Relaxed structures from a DFT study of Ni on Mg's site in MgO (Fm-3m)

They can include metastable forms and reference structures, such as a clean host or a free molecule. Learned potentials proposed many of the starting structures, and made any amorphous part.

A periodic cell (Mg38NiO39, atomic moments summing to 2 μB), relaxed in r2SCAN:
78
Lattice="-6.306 4.204 6.306 -6.306 -6.306 4.204 6.306 4.204 6.306" pbc="T T T"
O -2.099 -2.103 2.094
Mg -2.091 -0.002 2.088
O 0.001 -0.001 2.111
Mg -4.211 -4.217 4.2
O -4.205 -2.105 4.2
Mg -2.104 -2.104 4.196
Mg -4.201 0.001 4.199
O -2.099 -0.002 4.199
Mg 0.002 -0.002 4.214
O -4.204 2.102 4.201
Mg -2.102 2.1 4.2
O 0.001 2.098 4.199
Mg 2.104 2.1 4.2
Mg -6.306 -4.219 6.292
O -4.207 -4.208 6.301
O -6.305 -2.11 6.299
Mg -4.2 -2.106 6.301
O -2.099 -2.103 6.301
Mg -6.305 -0.015 6.303
O -4.204 -0.002 6.301
Mg -2.103 -0.001 6.304
O 0.001 -0.003 6.306
O -6.305 2.089 6.302
Mg -4.212 2.11 6.301
O -2.101 2.101 6.302
Mg 0.001 2.098 6.305
O 2.104 2.102 6.303
O -4.197 4.202 6.303
Mg -2.09 4.202 6.302
O -8.407 -2.106 8.405
Mg -6.305 -2.107 8.4
O -4.202 -2.105 8.404
Mg -2.09 -2.104 8.412
Mg -8.409 -0.003 8.403
O -6.306 -0.003 8.401
Mg -4.203 -0.001 8.402
O -2.1 -0.004 8.406
Mg 0 -0.013 8.414
Mg -6.304 2.111 8.393
O -4.205 2.101 8.401
Mg -2.102 2.101 8.403
O 0.002 2.101 8.406
Mg 2.105 2.1 8.404
Mg -4.213 4.201 8.395
O -2.101 4.204 8.403
Mg 0.002 4.206 8.407
O 2.104 4.203 8.402
O -6.305 -2.103 10.505
Mg -4.215 -2.103 10.506
O -2.108 -2.103 10.506
O -8.406 -0.003 10.505
Mg -6.304 0.002 10.502
O -4.202 -0.003 10.503
Mg -2.091 -0.011 10.506
O 0.002 0.009 10.506
O -6.306 2.102 10.502
Mg -4.202 2.1 10.502
O -2.1 2.101 10.505
Mg 0 2.113 10.505
O -4.204 4.203 10.507
Mg -2.103 4.206 10.506
O 0.001 4.205 10.507
O -2.099 6.307 10.507
Mg 0.002 6.316 10.515
Mg -8.409 -0.001 12.608
O -6.306 0 12.606
Mg -4.202 -0.001 12.607
O -2.098 -0.004 12.606
Mg -6.304 2.1 12.594
O -4.204 2.101 12.607
Mg -2.104 2.098 12.608
Mg -4.201 4.202 12.612
O -2.1 4.202 12.608
Mg -2.091 6.314 12.607
Ni 0.001 8.405 12.608
O -6.305 2.1 14.697
Mg -4.213 2.1 14.719
O -4.206 4.202 14.713

A periodic cell (Mg38NiO39, charge +2), relaxed in r2SCAN:
78
Lattice="-6.306 4.204 6.306 -6.306 -6.306 4.204 6.306 4.204 6.306" pbc="T T T"
O 0.001 0.001 1.936
O -2.095 -2.094 2.095
Mg -2.113 0 2.114
Ni -6.306 -6.304 4.204
Mg -4.189 -4.189 4.204
O -4.221 -2.107 4.208
Mg -2.106 -2.102 4.196
Mg -4.195 0.012 4.203
O -2.082 -0.001 4.196
O -4.209 2.111 4.211
Mg -2.104 2.102 4.202
O 0.001 2.078 4.198
Mg 2.106 2.103 4.202
Mg 0.001 0.002 4.268
Mg -6.304 -4.197 6.319
O -4.209 -4.21 6.299
O -6.304 -2.128 6.288
Mg -4.196 -2.109 6.307
O -2.082 -2.098 6.314
Mg -6.305 -0.061 6.309
O -4.222 0.009 6.303
Mg -2.107 0.003 6.315
O 0.002 -0.014 6.333
Mg -4.189 2.092 6.307
O -2.108 2.12 6.308
Mg 0.002 2.1 6.315
O 2.112 2.121 6.308
O -6.304 2.271 6.307
O -8.416 -2.102 8.425
Mg -6.304 -2.111 8.403
O -4.193 -2.102 8.424
Mg -2.114 -2.099 8.396
Mg -8.409 0.003 8.406
O -6.305 0.007 8.383
Mg -4.2 0.003 8.408
O -2.094 -0.005 8.417
Mg 0.002 0.014 8.402
Mg -6.304 2.091 8.414
O -4.208 2.11 8.402
Mg -2.104 2.102 8.409
O 0.001 2.098 8.434
Mg 2.107 2.103 8.409
Mg -4.189 4.205 8.42
O -2.109 4.207 8.391
Mg 0.002 4.217 8.412
O 2.114 4.207 8.391
O -10.675 -2.1 10.51
Mg -8.346 -2.101 10.51
O -6.305 -2.101 10.51
Mg -4.265 -2.1 10.51
O -1.937 -2.1 10.51
O 0.002 -0.166 10.51
O -8.415 -0.015 10.508
Mg -6.304 0.005 10.501
O -4.194 -0.015 10.509
Mg -2.115 0.015 10.511
O -6.304 2.119 10.484
Mg -4.196 2.102 10.503
O -2.081 2.096 10.514
Mg 0.003 2.169 10.507
O -4.221 4.202 10.502
Mg -2.107 4.215 10.509
O 0.003 4.233 10.527
O -2.095 6.316 10.517
Mg 0.001 6.302 10.498
Mg -8.41 0.002 12.614
O -6.305 0.027 12.619
Mg -4.2 0.003 12.615
O -2.094 -0.006 12.604
Mg -6.304 2.102 12.55
O -4.22 2.107 12.62
Mg -2.106 2.095 12.613
Mg -4.195 4.208 12.62
O -2.082 4.213 12.608
Mg -2.113 6.296 12.612
Mg -4.189 2.104 14.702
O -4.208 4.2 14.72
O -6.305 2.104 14.878

A periodic cell (Mg38NiO39, charge -2), relaxed in r2SCAN:
78
Lattice="-6.306 4.204 6.306 -6.306 -6.306 4.204 6.306 4.204 6.306" pbc="T T T"
Mg -2.05 0.014 2.047
O -2.111 -2.119 2.098
O 0.007 -0.181 2.325
Mg -4.247 -4.26 4.215
O -4.184 -2.087 4.199
Mg -2.096 -2.1 4.19
Mg -4.194 0.011 4.204
O -2.109 0.004 4.217
Mg 0.007 -0.023 4.249
O -4.21 2.101 4.21
Mg -2.117 2.106 4.219
O 0.004 2.11 4.214
Mg 2.125 2.107 4.218
Ni -6.3 -5.737 4.771
O -6.302 -2.093 6.301
Mg -4.177 -2.1 6.303
O -2.1 -2.098 6.292
Mg -6.298 -0.028 6.301
O -4.188 -0.016 6.305
Mg -2.104 -0.004 6.309
O 0.008 0.005 6.293
O -6.3 1.946 6.308
Mg -4.252 2.15 6.313
O -2.07 2.08 6.304
Mg 0.006 2.093 6.306
O 2.083 2.08 6.304
O -4.003 4.167 6.272
Mg -2.057 4.201 6.304
Mg 2.066 4.2 6.304
O 4.013 4.168 6.272
Mg -6.3 -4.15 6.36
O -4.155 -4.161 6.351
O -8.372 -2.1 8.392
Mg -6.299 -2.096 8.404
O -4.226 -2.099 8.392
Mg -8.411 -0.009 8.407
O -6.299 -0.022 8.422
Mg -4.186 -0.009 8.408
O -2.104 -0.005 8.394
Mg 0.007 -0.047 8.386
Mg -6.299 2.077 8.365
O -4.183 2.083 8.406
Mg -2.094 2.099 8.404
O 0.005 2.147 8.363
Mg 2.105 2.101 8.403
Mg -4.246 4.218 8.352
O -2.085 4.21 8.419
Mg 0.006 4.221 8.418
O 2.096 4.211 8.42
Mg -2.041 -2.102 8.46
O 0.004 0.224 10.327
O -6.302 -2.097 10.504
Mg -2.048 -0.056 10.523
O -8.391 0.011 10.51
Mg -6.3 0.008 10.51
O -4.211 0.01 10.51
O -6.298 2.065 10.543
Mg -4.193 2.103 10.497
O -2.107 2.12 10.505
Mg 0.007 2.149 10.474
O -4.185 4.209 10.522
Mg -2.101 4.215 10.509
O 0.006 4.198 10.499
O -2.087 6.304 10.516
Mg 0.004 6.363 10.576
Mg -8.395 0.008 12.618
O -6.3 -0.018 12.602
Mg -4.206 0.008 12.618
Mg -6.301 2.087 12.591
O -4.197 2.106 12.599
Mg -2.12 2.105 12.608
Mg -4.186 4.2 12.613
O -2.103 4.189 12.611
Mg -2.042 6.355 12.617
O -2.139 0.043 12.659
O -6.299 2.095 14.565
O -4.187 4.201 14.699
Mg -4.252 2.103 14.767

A periodic cell (Mg38NiO39, charge -1, atomic moments summing to 1 μB), relaxed in r2SCAN:
78
Lattice="-6.306 4.204 6.306 -6.306 -6.306 4.204 6.306 4.204 6.306" pbc="T T T"
O -2.103 -2.105 2.092
Mg -2.071 -0.001 2.078
O -0.004 0.003 2.225
Mg -4.245 -4.219 4.193
O -4.195 -2.093 4.189
Mg -2.108 -2.101 4.192
Mg -4.199 -0.002 4.199
O -2.11 0.003 4.203
Mg -0.002 0.002 4.216
O -4.205 2.096 4.197
Mg -2.102 2.098 4.199
O -0.001 2.113 4.203
Mg 2.099 2.102 4.197
Mg -6.308 -4.226 6.26
O -4.206 -4.207 6.295
O -6.307 -2.089 6.31
Mg -4.199 -2.109 6.293
O -2.11 -2.111 6.287
Mg -6.308 -0.029 6.306
O -4.193 -0.019 6.302
Mg -2.107 -0.008 6.298
O -0.001 0.007 6.289
O -6.31 1.938 6.302
Mg -4.248 2.107 6.3
O -2.109 2.093 6.301
Mg -0.005 2.101 6.301
O 2.1 2.093 6.299
O -4.167 4.199 6.298
O -8.415 -2.111 8.396
Mg -6.31 -2.109 8.403
O -4.205 -2.107 8.395
Mg -2.07 -2.109 8.413
Mg -8.409 -0.008 8.398
O -6.309 -0.015 8.418
Mg -4.21 -0.004 8.399
O -2.106 -0.005 8.397
Mg -0.003 -0.035 8.43
Mg -6.306 2.128 8.37
O -4.204 2.102 8.398
Mg -2.101 2.102 8.4
O 0 2.109 8.38
Mg 2.1 2.1 8.399
Mg -4.243 4.204 8.386
O -2.109 4.205 8.402
Mg -0.004 4.203 8.397
O 2.101 4.203 8.403
Mg -8.414 -2.106 10.501
O -6.308 -2.105 10.502
Mg -4.203 -2.105 10.501
O -2.144 -2.105 10.5
O -8.413 0.001 10.498
Mg -6.308 -0.004 10.497
O -4.203 0.003 10.498
Mg -2.064 -0.013 10.498
O -0.002 0.156 10.496
O -6.31 2.089 10.511
Mg -4.204 2.105 10.497
O -2.118 2.114 10.497
Mg -0.003 2.122 10.492
O -4.199 4.21 10.512
Mg -2.109 4.204 10.504
O -0.001 4.181 10.489
O -2.104 6.302 10.503
Mg -0.002 6.319 10.538
Mg -8.409 -0.003 12.601
O -6.309 -0.019 12.595
Mg -4.209 -0.005 12.601
O -2.105 -0.003 12.602
Mg -6.307 2.092 12.583
O -4.199 2.09 12.593
Mg -2.109 2.096 12.601
Mg -4.201 4.195 12.607
O -2.115 4.187 12.607
Mg -2.066 6.314 12.605
O -6.309 2.09 14.574
Mg -4.242 2.094 14.72
O -4.207 4.197 14.706
Ni -6.308 2.099 16.809

A periodic cell (Mg38NiO39, charge +1, atomic moments summing to 1 μB), relaxed in r2SCAN:
78
Lattice="-6.306 4.204 6.306 -6.306 -6.306 4.204 6.306 4.204 6.306" pbc="T T T"
O -2.097 -2.1 2.096
Mg -2.087 -0.002 2.118
O 0.001 -0.002 2.118
Mg -4.203 -4.203 4.199
O -4.223 -2.113 4.2
Mg -2.107 -2.105 4.198
Mg -4.201 0.006 4.198
O -2.104 -0.002 4.207
Mg 0.001 0 4.234
O -4.209 2.106 4.202
Mg -2.106 2.101 4.202
O 0.001 2.1 4.209
Mg 2.108 2.101 4.202
Mg -6.305 -4.223 6.321
O -4.209 -4.211 6.299
O -6.305 -2.125 6.291
Mg -4.201 -2.112 6.303
O -2.104 -2.104 6.294
Mg -6.305 -0.038 6.304
O -4.223 0.007 6.301
Mg -2.107 -0.001 6.303
O 0.001 0.002 6.307
Mg -4.203 2.098 6.302
O -2.116 2.118 6.305
Mg 0.001 2.098 6.307
O 2.118 2.118 6.305
O -6.305 2.227 6.302
O -8.42 -2.103 8.418
Mg -6.305 -2.111 8.402
O -4.189 -2.103 8.418
Mg -2.087 -2.103 8.383
Mg -8.41 0 8.403
O -6.305 0.005 8.386
Mg -4.2 0 8.403
O -2.097 -0.005 8.405
Mg 0.001 -0.015 8.388
Mg -6.305 2.113 8.419
O -4.207 2.104 8.402
Mg -2.104 2.099 8.404
O 0.001 2.093 8.421
Mg 2.106 2.099 8.404
Mg -4.217 4.202 8.424
O -2.115 4.202 8.389
Mg 0.001 4.209 8.405
O 2.117 4.202 8.389
O -10.65 -2.104 10.506
Mg -8.37 -2.104 10.506
O -6.305 -2.104 10.506
Mg -4.24 -2.104 10.506
O -1.96 -2.104 10.506
O 0.001 -0.129 10.505
O -8.422 -0.019 10.502
Mg -6.305 0.001 10.5
O -4.188 -0.019 10.502
Mg -2.1 0.001 10.505
O -6.305 2.096 10.5
Mg -4.197 2.099 10.504
O -2.081 2.091 10.506
Mg 0.001 2.137 10.503
O -4.199 4.202 10.513
Mg -2.103 4.21 10.504
O 0.001 4.223 10.517
O -2.095 6.31 10.508
Mg 0.001 6.322 10.486
Mg -8.412 -0.003 12.605
O -6.305 -0.002 12.598
Mg -4.199 -0.003 12.605
O -2.095 -0.007 12.605
Mg -6.305 2.098 12.573
O -4.199 2.1 12.6
Mg -2.103 2.092 12.609
Mg -4.197 4.203 12.609
O -2.081 4.211 12.607
Mg -2.1 6.302 12.608
O -6.305 2.101 14.689
Mg -4.217 2.101 14.689
O -4.207 4.199 14.711
Ni -6.306 2.1 16.812

A periodic cell (Mg38NiO39, charge +1, atomic moments summing to 2.9 μB), relaxed in r2SCAN:
78
Lattice="-6.306 4.204 6.306 -6.306 -6.306 4.204 6.306 4.204 6.306" pbc="T T T"
O -0.001 -0.001 2.041
O -2.096 -2.096 2.09
Mg -2.119 -0.004 2.115
Mg -4.2 -4.188 4.202
O -4.206 -2.103 4.199
Mg -2.102 -2.106 4.197
Mg -4.203 0 4.2
O -2.093 -0.002 4.197
Mg 0.001 -0.001 4.227
O -4.208 2.11 4.204
Mg -2.102 2.1 4.202
O 0 2.089 4.196
Mg 2.103 2.101 4.202
Mg -6.303 -4.189 6.305
O -4.206 -4.217 6.299
O -6.306 -2.108 6.298
Mg -4.203 -2.109 6.301
O -2.092 -2.104 6.303
Mg -6.305 -0.023 6.301
O -4.208 -0.006 6.3
Mg -2.103 0 6.304
O 0.001 -0.01 6.316
O -6.305 2.135 6.299
Mg -4.199 2.079 6.304
O -2.108 2.108 6.303
Mg 0.001 2.098 6.307
O 2.111 2.109 6.304
Mg -2.074 4.201 6.301
O -8.411 -2.107 8.412
Mg -6.304 -2.109 8.403
O -4.198 -2.105 8.412
Mg -2.116 -2.102 8.387
Mg -8.404 -0.003 8.402
O -6.305 -0.007 8.395
Mg -4.204 0.001 8.402
O -2.096 -0.012 8.408
Mg -0.001 0.018 8.404
Mg -6.303 2.081 8.403
O -4.208 2.11 8.399
Mg -2.1 2.097 8.405
O 0.001 2.105 8.412
Mg 2.101 2.101 8.405
Mg -4.188 4.201 8.42
O -2.106 4.203 8.395
Mg 0 4.207 8.404
O 2.106 4.206 8.395
O -10.577 -2.105 10.504
O -6.305 -2.104 10.506
Mg -4.23 -2.103 10.505
O -2.034 -2.103 10.508
O -8.415 -0.011 10.503
Mg -6.305 0 10.501
O -4.196 -0.01 10.504
Mg -2.105 0.019 10.503
O 0.001 -0.036 10.508
O -6.304 2.109 10.491
Mg -4.2 2.099 10.503
O -2.095 2.104 10.507
Mg 0.002 2.122 10.505
O -4.213 4.202 10.504
Mg -2.102 4.207 10.506
O 0.001 4.206 10.508
O -2.098 6.315 10.508
Mg 0 6.287 10.502
Mg -8.406 -0.003 12.605
O -6.304 0.009 12.611
Mg -4.201 -0.001 12.604
O -2.095 -0.012 12.603
Mg -6.305 2.099 12.581
O -4.212 2.1 12.61
Mg -2.102 2.098 12.607
Mg -4.201 4.204 12.61
O -2.097 4.201 12.607
Mg -2.104 6.286 12.605
Ni 0 8.406 12.609
Mg -4.186 2.102 14.692
O -4.208 4.194 14.717
O -6.302 2.099 14.767

A periodic cell (Mg79NiO80, atomic moments summing to 2 μB), relaxed in r2SCAN:
160
Lattice="-4.204 8.408 8.408 -8.408 8.408 -4.204 -4.204 -8.408 8.408" pbc="T T T"
O -4.204 4.204 -2.102
Mg -8.408 6.311 -2.108
O -6.308 6.307 -2.104
O -8.409 8.408 -2.09
Ni 0 0 0
O -4.204 2.101 0
Mg -2.096 2.096 0
Mg -8.409 4.205 0
O -6.307 4.204 0
Mg -4.204 4.203 0
O -8.408 6.306 0
Mg -6.307 6.306 -0.001
Mg -8.409 8.408 0.009
Mg -6.306 0 2.102
O -4.204 0 2.1
Mg -2.096 0 2.096
O -10.513 2.1 2.104
Mg -8.409 2.101 2.103
O -6.306 2.101 2.102
Mg -4.203 2.101 2.101
O -2.1 2.1 2.1
Mg -10.511 4.203 2.103
O -8.409 4.203 2.103
Mg -6.306 4.204 2.102
O -4.203 4.203 2.102
O -10.51 6.306 2.103
Mg -8.408 6.305 2.103
O -6.306 6.306 2.102
Mg -10.51 8.408 2.103
O -8.408 8.408 2.104
Mg -6.306 8.408 2.102
O -10.51 10.509 2.103
Mg -8.408 10.511 2.103
Mg -10.511 12.612 2.103
O -2.102 -4.204 4.204
Mg -6.305 -2.103 4.204
O -4.203 -2.102 4.203
Mg -2.101 -2.102 4.204
O -10.499 -0.001 4.205
Mg -8.399 0 4.204
O -6.304 0 4.204
Mg -4.202 0 4.202
O -2.101 0 4.204
Mg -10.516 2.096 4.204
O -8.408 2.101 4.204
Mg -6.305 2.103 4.204
O -4.203 2.102 4.203
Mg -2.101 2.101 4.204
O -10.511 4.204 4.204
Mg -8.409 4.203 4.205
O -6.306 4.204 4.205
Mg -4.204 4.204 4.204
O -2.102 4.204 4.204
Mg -10.509 6.306 4.205
O -8.407 6.306 4.205
Mg -6.305 6.306 4.205
O -4.204 6.306 4.204
O -10.51 8.408 4.204
Mg -8.406 8.408 4.206
O -6.305 8.408 4.204
Mg -10.509 10.509 4.205
O -8.407 10.51 4.205
O -10.511 12.611 4.204
Mg -6.305 -4.205 6.307
O -4.204 -4.204 6.307
Mg -8.408 -2.102 6.305
O -6.305 -2.102 6.306
Mg -4.203 -2.102 6.305
Mg -10.516 0 6.3
O -8.408 0 6.305
Mg -6.305 0 6.306
O -4.204 0 6.306
Mg -12.612 2.096 6.3
O -10.512 2.1 6.304
Mg -8.409 2.101 6.305
O -6.305 2.101 6.306
Mg -4.203 2.101 6.305
O -12.612 4.204 6.305
Mg -10.511 4.203 6.305
O -8.408 4.204 6.306
Mg -6.305 4.204 6.307
O -4.204 4.203 6.307
Mg -12.613 6.306 6.308
O -10.511 6.306 6.306
Mg -8.408 6.306 6.307
O -6.304 6.307 6.308
Mg -4.204 6.311 6.312
O -12.613 8.408 6.307
Mg -10.511 8.408 6.306
O -8.408 8.408 6.307
Mg -6.3 8.408 6.312
Mg -12.613 10.509 6.308
O -10.511 10.509 6.307
Mg -8.408 10.509 6.307
O -12.612 12.611 6.305
Mg -10.511 12.612 6.306
O -4.204 -6.294 8.408
O -6.306 -4.204 8.408
Mg -4.204 -4.195 8.408
O -8.409 -2.103 8.407
Mg -6.308 -2.102 8.407
O -4.204 -2.1 8.408
O -10.512 0 8.408
Mg -8.41 0 8.406
O -6.307 0 8.408
Mg -4.204 0 8.408
O -12.612 2.101 8.408
Mg -10.511 2.101 8.407
O -8.409 2.102 8.407
Mg -6.307 2.101 8.407
O -4.204 2.099 8.408
Mg -12.613 4.203 8.408
O -10.511 4.203 8.408
Mg -8.408 4.205 8.408
O -6.305 4.204 8.408
Mg -4.204 4.194 8.408
O -12.613 6.306 8.409
Mg -10.511 6.305 8.408
O -8.408 6.307 8.408
Mg -6.3 6.311 8.408
O -4.204 6.293 8.408
Mg -12.614 8.408 8.41
O -10.512 8.408 8.408
Mg -8.417 8.408 8.408
O -6.318 8.408 8.408
O -12.613 10.51 8.409
Mg -10.511 10.511 8.408
Mg -6.305 -4.205 10.509
Mg -8.408 -2.103 10.509
O -6.306 -2.102 10.509
O -8.408 0 10.508
Mg -6.306 0 10.51
O -10.51 2.102 10.51
Mg -8.408 2.103 10.509
O -6.306 2.101 10.509
O -12.613 4.204 10.511
Mg -10.51 4.204 10.51
O -8.408 4.204 10.509
Mg -6.305 4.204 10.509
O -14.716 6.307 10.512
Mg -12.613 6.306 10.511
O -10.51 6.306 10.51
Mg -8.407 6.306 10.509
O -6.304 6.307 10.508
Mg -14.72 8.408 10.516
O -12.612 8.408 10.512
Mg -6.307 -2.102 12.612
Mg -8.408 0 12.603
O -6.307 0 12.613
Mg -10.509 2.101 12.613
O -8.408 2.101 12.612
Mg -6.307 2.101 12.612
Mg -12.612 4.205 12.613
O -10.51 4.203 12.613
Mg -8.408 4.203 12.612
Mg -14.72 6.311 12.612
O -12.612 6.307 12.613
O -8.407 0 14.702
O -10.508 2.1 14.716
Mg -8.408 2.096 14.72

A periodic cell (Mg79NiO80, charge +2), relaxed in r2SCAN:
160
Lattice="-4.204 8.408 8.408 -8.408 8.408 -4.204 -4.204 -8.408 8.408" pbc="T T T"
O -8.406 8.408 -2.27
O -4.204 4.204 -2.102
Mg -8.408 6.29 -2.086
O -6.318 6.317 -2.114
Ni 0 0 0
O -4.191 2.081 0.002
Mg -2.118 2.118 0
Mg -8.409 4.202 0.003
O -6.309 4.203 -0.002
Mg -4.207 4.206 -0.001
Mg -10.509 6.303 0.003
O -8.406 6.328 -0.013
Mg -6.303 6.302 0
O -10.483 8.408 -0.012
Mg -10.509 10.513 0.003
Mg -8.407 8.408 0.079
Mg -6.306 0 2.102
O -4.185 0 2.08
Mg -2.115 0 2.119
O -10.523 2.092 2.114
Mg -8.408 2.106 2.099
O -6.306 2.099 2.102
Mg -4.204 2.106 2.106
O -2.09 2.092 2.091
Mg -10.508 4.207 2.101
O -8.411 4.205 2.105
Mg -6.306 4.204 2.102
O -4.201 4.205 2.099
O -10.507 6.306 2.104
Mg -8.408 6.302 2.114
O -6.306 6.309 2.102
Mg -10.509 8.408 2.116
O -8.402 8.408 2.123
Mg -6.306 8.408 2.102
O -10.507 10.51 2.104
Mg -8.408 10.514 2.114
Mg -10.508 12.61 2.101
O -2.102 -4.204 4.204
Mg -6.295 -2.106 4.204
O -4.195 -2.102 4.203
O -10.679 0 4.203
Mg -8.329 0 4.203
O -6.286 0 4.198
Mg -4.197 0 4.207
Mg -10.494 2.118 4.204
O -8.421 2.081 4.203
Mg -6.295 2.106 4.204
O -4.195 2.102 4.204
O -10.532 4.19 4.206
Mg -8.405 4.206 4.205
O -6.303 4.204 4.207
Mg -4.203 4.202 4.202
O -2.102 4.204 4.204
Mg -10.507 6.315 4.208
O -8.407 6.306 4.214
Mg -6.31 6.302 4.205
O -4.206 6.328 4.218
O -10.506 8.408 4.215
Mg -8.41 8.408 4.212
O -6.284 8.408 4.223
Mg -10.507 10.501 4.208
O -8.407 10.51 4.214
O -10.532 12.626 4.206
Mg -6.307 -4.201 6.304
O -4.203 -4.218 6.328
Mg -8.406 -2.105 6.305
O -6.304 -2.102 6.304
Mg -4.201 -2.093 6.303
Mg -10.493 0 6.319
O -8.421 0 6.279
Mg -6.292 0 6.305
O -4.193 0 6.302
Mg -12.612 2.118 6.322
O -10.522 2.092 6.294
Mg -8.406 2.105 6.305
O -6.304 2.102 6.303
Mg -4.201 2.093 6.303
O -12.614 4.19 6.285
Mg -10.509 4.207 6.309
O -8.408 4.204 6.306
Mg -6.307 4.201 6.304
O -4.203 4.218 6.328
Mg -12.616 6.315 6.309
O -10.512 6.306 6.309
Mg -8.411 6.303 6.307
O -6.295 6.316 6.319
Mg -4.204 6.29 6.29
O -12.623 8.408 6.311
Mg -10.524 8.408 6.307
O -8.395 8.408 6.334
Mg -6.323 8.408 6.294
Mg -12.616 10.501 6.309
O -10.512 10.51 6.309
Mg -8.411 10.513 6.308
O -12.614 12.626 6.285
Mg -10.509 12.61 6.309
O -4.204 -6.474 8.409
O -6.285 -4.218 8.407
Mg -4.204 -4.126 8.408
O -8.409 -2.102 8.399
Mg -6.309 -2.093 8.405
O -4.204 -2.088 8.408
O -10.533 0 8.39
Mg -8.406 0 8.401
O -6.311 0 8.397
Mg -4.204 0 8.408
O -12.61 2.081 8.395
Mg -10.507 2.106 8.408
O -8.409 2.102 8.399
Mg -6.309 2.093 8.405
O -4.204 2.088 8.408
Mg -4.204 4.126 8.408
Mg -12.613 4.206 8.411
O -10.513 4.205 8.406
Mg -8.411 4.202 8.407
O -6.285 4.218 8.407
O -12.622 6.306 8.409
Mg -10.522 6.302 8.409
O -8.395 6.327 8.41
Mg -6.322 6.29 8.408
O -4.204 6.474 8.408
Mg -12.62 8.408 8.406
O -10.531 8.408 8.414
Mg -8.487 8.408 8.41
O -6.138 8.408 8.41
O -12.622 10.51 8.409
Mg -10.522 10.514 8.409
Mg -6.309 -4.201 10.511
Mg -8.409 -2.106 10.499
O -6.309 -2.102 10.509
O -8.414 0 10.49
Mg -6.307 0 10.496
O -10.51 2.099 10.51
Mg -8.409 2.106 10.499
O -6.309 2.102 10.509
O -12.615 4.204 10.513
Mg -10.51 4.204 10.511
O -8.405 4.204 10.507
Mg -6.309 4.202 10.511
O -14.727 6.317 10.522
Mg -12.612 6.302 10.507
O -10.51 6.309 10.51
Mg -8.408 6.302 10.514
O -6.294 6.317 10.499
Mg -14.701 8.408 10.494
O -12.631 8.408 10.533
Mg -8.409 0 12.534
Mg -6.307 -2.105 12.61
O -6.334 0 12.625
Mg -10.514 2.106 12.612
O -8.41 2.081 12.626
Mg -6.307 2.105 12.61
Mg -12.609 4.202 12.614
O -10.507 4.205 12.615
Mg -8.407 4.206 12.61
Mg -14.698 6.29 12.613
O -12.626 6.327 12.611
O -10.499 2.092 14.727
Mg -8.408 2.118 14.699
O -8.41 0 14.883
